Relaxed structures: Ga2Al3AsSb4

In Ga2Al3AsSb4, every Ga atom was replaced by B or In. Each began in the structure of Ga2Al3AsSb4, and the atoms and the lattice relaxed within its symmetry.

In2Al3AsSb4 (Imm2), held on the lattice of Ga2Al3AsSb4, relaxed in PBE (VASP):
{"group": "Imm2", "cell": {"a": 4.339, "b": 4.346, "c": 30.571}, "sites": [["Al", "2b", 0, 0.5, 0.5944], ["Al", "2b", 0, 0.5, 0.803], ["Al", "2b", 0, 0.5, 0.9966], ["As", "2a", 0, 0, 0.4563], ["In", "2b", 0, 0.5, 0.1987], ["In", "2b", 0, 0.5, 0.4074], ["Sb", "2a", 0, 0, 0.0453], ["Sb", "2a", 0, 0, 0.2544], ["Sb", "2a", 0, 0, 0.6428], ["Sb", "2a", 0, 0, 0.8514]]}
